Crystal record: Zr3TiV8N4 (I4mm)

Zr3TiV8N4 was built from TiV2N (P4/nmm) by replacing 75% of the Ti by Zr in an ordered pattern.

How was it computed?
We optimised the atoms and lattice with plane-wave r2SCAN in VASP, keeping the symmetry. For comparison we relaxed it with PBEsol (VASP) and the machine-learned potential PET-OMat-S.

Computing times, on virtual CPUs of a shared AMD EPYC server
Method | k-points | One run
r2SCAN (VASP) | 7×7×7 | 4.4 min on 12 CPUs
PBEsol (VASP) | 7×7×7 | 3.1 min on 8 CPUs
PET-OMat-S | n/a | under 1 s on 1 CPU
One run is the wall time to compute the 16-atom cell from scratch, at fixed geometry with those k-points, plus any analysis of its bands, orbitals and charges, which differs between methods.

The density of states is a broadened average over interpolated bands, and can be 20% or more from the value at the Fermi level itself.

Where are the atoms?
{"space_group": "I4mm (No. 107)", "abc_angstrom": [4.485, 4.485, 20.285], "angles": [90, 90, 90], "sites": [["N", "4b", 0, 0.5, 0.1946], ["N", "2a", 0, 0, 0.3023], ["N", "2a", 0, 0, 0.8046], ["Zr", "4b", 0, 0.5, 0.305], ["Zr", "2a", 0, 0, 0.6934], ["Ti", "2a", 0, 0, 0.1962], ["V", "4b", 0, 0.5, 0.4631], ["V", "2a", 0, 0, 0.538], ["V", "2a", 0, 0, 0.0374], ["V", "4b", 0, 0.5, 0.0982], ["V", "2a", 0, 0, 0.4026], ["V", "2a", 0, 0, 0.9036]]}

What does the calculation predict?
Formation energy (eV/atom): r2SCAN gives −0.977, PBEsol gives −0.955, PET-OMat-S gives −0.877
Volume per atom (Å³): r2SCAN gives 12.75, PBEsol gives 12.46, PET-OMat-S gives 12.86
Bulk modulus (GPa): PET-OMat-S gives 195
Density of states within 0.4 eV of E_F (states/eV per atom): r2SCAN gives 0.80, PBEsol gives 0.83

It has no band gap in r2SCAN, and the states at the Fermi level are mainly V d.

What is known of its stability?
At 0 K, PET-OMat-S finds no imaginary vibration in a supercell of 64 atoms. Its r2SCAN energy of mixing from TiV2N and ZrV2N in the P4/nmm structure is +21 meV/atom.